Mg2TiCd (P4/mmm)

This crystal was built from Mg2TiIn (P4/mmm) by replacing In by Hg, then replacing Hg by Cd.

The geometry is from r2SCAN (VASP, 450 eV cutoff) under symmetry constraints. Single-point runs followed with all-electron PBEsol+SOC (FLEUR). Values from PBEsol (VASP) and the machine-learned potential MACE-MPA-0 follow a separate relaxation.

Computing times, on virtual CPUs of a shared Intel Xeon server
Method | k-points | One run
r2SCAN (VASP) | 9×9×8 | not given
r2SCAN (GPAW) | 9×9×8 | 2.5 min on 2 CPUs
PBEsol (VASP) | 9×9×8 | not given
PBEsol+SOC (FLEUR) | 9×9×8 | not given
MACE-MPA-0 | n/a | under 1 s on 1 CPU
One run is the wall time to compute the 4-atom cell from scratch, at fixed geometry with those k-points, plus any analysis of its bands, orbitals and charges, which differs between methods.

The Fermi velocity is from interpolated bands, which at times puts it 10 to 20% too low. The density of states is a broadened average over interpolated bands, and can be 20% or more from the value at the Fermi level itself.

data_Mg2TiCd
_symmetry_space_group_name_H-M 'P4/mmm'
_symmetry_Int_Tables_number 123
_cell_length_a 4.222
_cell_length_b 4.222
_cell_length_c 4.39
_cell_angle_alpha 90
_cell_angle_beta 90
_cell_angle_gamma 90
loop_
_atom_site_label
_atom_site_fract_x
_atom_site_fract_y
_atom_site_fract_z
Mg1 0 0.5 0.5
Ti1 0 0 0
Cd1 0.5 0.5 0

Property | r2SCAN | PBEsol | PBEsol+SOC | MACE-MPA-0
Formation energy (eV/atom) | 0.042 | 0.038 | n/a | 0.036
Volume per atom (Å³) | 19.56 | 19.21 | n/a | 19.98
Bulk modulus (GPa) | 67 | 67 | n/a | 60
Density of states at E_F (states/eV per atom) | 0.89 | 0.96 | 0.98 | n/a
Shear modulus (GPa) | 27 | n/a | n/a | 33
Highest phonon at Γ (cm⁻¹) | n/a | 296 | n/a | 260
Mean Fermi velocity (10⁵ m/s) | 3.3 | 3.0 | 3.0 | n/a

It has no band gap in r2SCAN, and the states at the Fermi level are mainly Ti d. The hybrid HSE06 in the program VASP has no result, as it failed a test of convergence.

At 0 K, PBEsol finds no imaginary vibration at the zone centre. In r2SCAN it is unstable against its elements.